Relaxed structures: Pd2Al3

In Pd2Al3, one Al atom in 27 (6-fold site) was replaced by Mg or Cr. All runs used one cell of 45 atoms, in which the atoms and the lattice relaxed.

Mg substituting for Al (6-fold site) in Pd2Al3 (P-3m1), 1 in 27, relaxed in r2SCAN:
{"group": "R-3m", "cell": {"a": 12.681, "c": 15.487}, "sites": [["Al", "6c", 0, 0, 0.3332], ["Al", "18f", 0, 0.3339, 0], ["Al", "18h", 0.1102, 0.5551, 0.7839], ["Al", "18h", 0.1105, 0.221, 0.7854], ["Al", "18h", 0.111, 0.222, 0.4515], ["Mg", "3a", 0, 0, 0], ["Pd", "18h", 0.1058, 0.5529, 0.6141], ["Pd", "18h", 0.1103, 0.2207, 0.6144], ["Pd", "18h", 0.111, 0.5555, 0.9473]]}

Mg substituting for Al (6-fold site) in Pd2Al3 (P-3m1), 1 in 27, relaxed in PBEsol:
{"group": "R-3m", "cell": {"a": 12.649, "c": 15.448}, "sites": [["Al", "6c", 0, 0, 0.3333], ["Al", "18f", 0, 0.334, 0], ["Al", "18h", 0.1104, 0.5552, 0.784], ["Al", "18h", 0.1105, 0.2209, 0.7855], ["Al", "18h", 0.111, 0.2221, 0.4516], ["Mg", "3a", 0, 0, 0], ["Pd", "18h", 0.1057, 0.5528, 0.6144], ["Pd", "18h", 0.1104, 0.2207, 0.6147], ["Pd", "18h", 0.1111, 0.5555, 0.9477]]}

Mg substituting for Al (6-fold site) in Pd2Al3 (P-3m1), 1 in 27, relaxed in HSE06:
{"group": "R-3m", "cell": {"a": 12.682, "c": 15.48}, "sites": [["Al", "6c", 0, 0, 0.3332], ["Al", "18f", 0, 0.3339, 0], ["Al", "18h", 0.1101, 0.555, 0.784], ["Al", "18h", 0.1105, 0.2209, 0.7856], ["Al", "18h", 0.111, 0.222, 0.4516], ["Mg", "3a", 0, 0, 0], ["Pd", "18h", 0.1056, 0.5528, 0.6145], ["Pd", "18h", 0.1102, 0.2205, 0.6149], ["Pd", "18h", 0.1109, 0.5555, 0.9478]]}

Cr substituting for Al (6-fold site) in Pd2Al3 (P-3m1), 1 in 27, spin-polarized, relaxed in r2SCAN:
{"group": "R-3m", "cell": {"a": 12.681, "c": 15.478}, "sites": [["Al", "6c", 0, 0, 0.3338], ["Al", "18f", 0, 0.3342, 0], ["Al", "18h", 0.1099, 0.2198, 0.1166], ["Al", "18h", 0.1107, 0.2213, 0.7851], ["Al", "18h", 0.111, 0.5555, 0.1183], ["Cr", "3a", 0, 0, 0], ["Pd", "18h", 0.1052, 0.5526, 0.6138], ["Pd", "18h", 0.1105, 0.221, 0.6142], ["Pd", "18h", 0.111, 0.222, 0.2805]]}

Cr substituting for Al (6-fold site) in Pd2Al3 (P-3m1), 1 in 27, spin-polarized, relaxed in PBEsol:
{"group": "R-3m", "cell": {"a": 12.64, "c": 15.436}, "sites": [["Al", "6c", 0, 0, 0.3338], ["Al", "18f", 0, 0.3341, 0], ["Al", "18h", 0.1093, 0.2187, 0.1167], ["Al", "18h", 0.1106, 0.5553, 0.1186], ["Al", "18h", 0.1108, 0.2217, 0.7851], ["Cr", "3a", 0, 0, 0], ["Pd", "18h", 0.1064, 0.5532, 0.6144], ["Pd", "18h", 0.1106, 0.2212, 0.6146], ["Pd", "18h", 0.111, 0.222, 0.2809]]}

Cr substituting for Al (6-fold site) in Pd2Al3 (P-3m1), 1 in 27, spin-polarized, relaxed in HSE06:
{"group": "R-3m", "cell": {"a": 12.685, "c": 15.475}, "sites": [["Al", "6c", 0, 0, 0.334], ["Al", "18f", 0, 0.3344, 0], ["Al", "18h", 0.1099, 0.2198, 0.1166], ["Al", "18h", 0.1106, 0.2211, 0.7853], ["Al", "18h", 0.111, 0.5555, 0.1185], ["Cr", "3a", 0, 0, 0], ["Pd", "18h", 0.104, 0.552, 0.6142], ["Pd", "18h", 0.1103, 0.2207, 0.6146], ["Pd", "18h", 0.111, 0.222, 0.2809]]}
